SrLaIr2Ge4 (Amm2)

The starting structure is a calculated one from the Open Quantum Materials Database.

Method
Structure relaxed by r2SCAN in our DFT code. Also run on that structure: the hybrid HSE06 (our DFT code). Relaxed separately: PBEsol (our DFT code) and the machine-learned potential PET-OMAD-S.

Computing times, on virtual CPUs of a shared AMD EPYC server
Method | k-points | One run
r2SCAN (our DFT code) | 9×8×8 | 2.8 min on 1 CPU
r2SCAN (VASP) | 9×8×8 | not given
PBEsol (our DFT code) | 9×8×8 | 81 s on 1 CPU
v2-sregTM (VASP) | 9×8×8 | not given
r2SCAN+SOC (our DFT code) | 9×8×8 | 2.2 min on 4 CPUs
HSE06 (our DFT code) | 9×8×8 | 78 s on 16 CPUs
PET-OMAD-S | n/a | under 1 s on 1 CPU
One run is the wall time to compute the 8-atom cell from scratch, at fixed geometry with those k-points, plus any analysis of its bands, orbitals and charges, which differs between methods.

HSE06 tends to make a metal's bands too wide and its moments too large, so a GGA is often nearer to measurement. The density of states is a broadened average over interpolated bands, and can be 20% or more from the value at the Fermi level itself.

Structure
The crystal is orthorhombic (Amm2). Its primitive cell in POSCAR format:
SrLaIr2Ge4
1.0
-4.343 0 0
0 4.47 0
0 -2.235 -8.6794
Ge Sr La Ir
4 1 1 2
Direct
0 0.3562 0.7124
0 0.65 0.3
0.5 0.5668 0.1336
0.5 0.8581 0.7162
0 0.0014 0.0028
0.5 0.2173 0.4345
0 0.7881 0.5761
0.5 0.4268 0.8536

Properties
Property | Method and value
Formation energy (eV/atom) | r2SCAN gives −0.772, PBEsol gives −0.723, PET-OMAD-S gives −0.715
Volume per atom (Å³) | r2SCAN gives 21.06, PBEsol gives 20.62, PET-OMAD-S gives 20.66
Bulk modulus (GPa) | PBEsol gives 103, PET-OMAD-S gives 95
Density of states at E_F (states/eV per atom) | r2SCAN gives 0.45, HSE06 gives 0.37, PBEsol gives 0.50
Shear modulus (GPa) | PBEsol gives 35, PET-OMAD-S gives 28
Debye temperature from elasticity (K) | PBEsol gives 241, PET-OMAD-S gives 214
Highest phonon at Γ (cm⁻¹) | PBEsol gives 253, PET-OMAD-S gives 241

It has no band gap in r2SCAN, and the states at the Fermi level are mainly Ge p and Ir d. It has none in HSE06 either.

Stability
At 0 K, PBEsol finds no imaginary vibration at the zone centre.